Na2AgCl3 (Immm)

The starting structure is a calculated one from the Alexandria database (agm003414757).

How was it computed?
Our DFT code relaxed the cell in HSE06, with our DFT code's soft PAW datasets, plane waves to 420 eV, Gaussian smearing of 0.02 eV. A copy was also relaxed with r2SCAN (our DFT code), the machine-learned potential PET-OMat-S+D3(BJ) and r2SCAN+rVV10 (our DFT code).

Computing times, on virtual CPUs of a shared AMD EPYC server
Method | k-points | One run
HSE06 (our DFT code) | 7×7×7 | 55 s on 4 CPUs
r2SCAN (our DFT code) | 7×7×7 | 40 s on 1 CPU
r2SCAN+rVV10 (our DFT code) | 7×7×7 | 24 s on 1 CPU
rMGGAC (VASP) | 7×7×7 | not given
PBE0 (our DFT code) | 4×4×4 | 49 s on 1 CPU
PET-OMat-S+D3(BJ) | n/a | under 1 s on 1 CPU
One run is the wall time to compute the 6-atom cell from scratch, at fixed geometry with those k-points, plus any analysis of its bands, orbitals and charges, which differs between methods. Semilocal runs correct the energies, forces and stresses of PBE0 (our DFT code) for a coarse k-mesh, and a single run's time leaves them out.

Where are the atoms?
The crystal is orthorhombic (Immm). Its primitive cell in fractional coordinates:
a, b, c = 4.001, 5.63, 6.887 Å; α, β, γ = 114.13°, 106.89°, 90°
Na 0.6654 0.6654 0.3309
Na 0.3346 0.3346 0.6691
Cl 0 0.5 0
Cl 0.3341 0.8341 0.6682
Cl 0.6659 0.1659 0.3318
Ag 0 0 0

Na has 6 Cl at 2.81 to 2.84 Å; Ag has 6 Cl at 2.81 to 2.82 Å.

What is known of its stability?
At 0 K, HSE06 finds no imaginary vibration at the zone centre.

What does the calculation predict?
Band gap (eV): HSE06 gives 3.97, r2SCAN gives 3.07, r2SCAN+rVV10 gives 3.03
Formation energy (eV/atom): HSE06 gives −1.495, r2SCAN gives −1.609, PET-OMat-S+D3(BJ) gives −1.585, r2SCAN+rVV10 gives −1.648
Volume per atom (Å³): HSE06 gives 22.37, r2SCAN gives 21.78, PET-OMat-S+D3(BJ) gives 21.38, r2SCAN+rVV10 gives 21.28
Bulk modulus (GPa): PET-OMat-S+D3(BJ) gives 34
Harmonic-mean electron mass (m_e): r2SCAN gives 0.402, r2SCAN+rVV10 gives 0.394
Harmonic-mean hole mass (m_e): r2SCAN+rVV10 gives 1.44
Shear modulus (GPa): PET-OMat-S+D3(BJ) gives 14

In HSE06 the gap is indirect.